Relaxed structures: CdIn2O4

One point defect at a time was put into CdIn2O4: O vacancy; Cd vacancy. The perfect cell has 28 atoms. Its lattice was held, and the atoms relaxed.

A neutral O vacancy in CdIn2O4 (Fd-3m), 28-atom cell, relaxed in PBEsol (VASP):
27
Lattice="0 4.6047 -4.6047 0 4.6047 4.6047 9.2093 0 0" pbc="T T T"
O 1.034 3.59 -3.551
In 8.039 3.47 -3.448
O 7.938 3.344 -1.261
In 5.749 3.436 -1.169
In 3.484 5.751 -1.161
O 1.311 5.918 -1.244
In 8.039 1.157 -1.135
O 1.034 1.053 -1.015
O 3.567 3.585 -1.02
O 5.648 5.632 -1.028
Cd 0.011 4.616 0.012
O 8.194 1.049 1.049
O 5.648 3.576 1.027
O 3.576 5.631 1.026
In 3.484 3.444 1.146
In 1.158 1.168 1.168
In 5.768 5.761 1.156
O 5.848 7.949 1.242
O 3.351 1.268 1.268
O 1.311 3.36 1.313
O 7.951 5.887 1.282
Cd 6.907 2.313 2.313
Cd 2.316 6.906 2.301
O 5.848 5.846 3.344
In 1.161 3.485 3.485
O 8.203 3.578 3.578
Cd 4.415 4.407 4.407

A neutral Cd vacancy in CdIn2O4 (Fd-3m), 28-atom cell, spin-polarized, relaxed in PBEsol (VASP):
{"group": "P-4m2", "cell": {"a": 6.512, "c": 9.209}, "sites": [["Cd", "1a", 0, 0, 0], ["Cd", "2g", 0, 0.5, 0.7475], ["In", "4j", 0, 0.2449, 0.3737], ["In", "4k", 0.2487, 0.5, 0.1235], ["O", "4j", 0, 0.2229, 0.6124], ["O", "4j", 0, 0.2746, 0.1352], ["O", "4k", 0.2069, 0.5, 0.3587], ["O", "4k", 0.2766, 0.5, 0.8868]]}
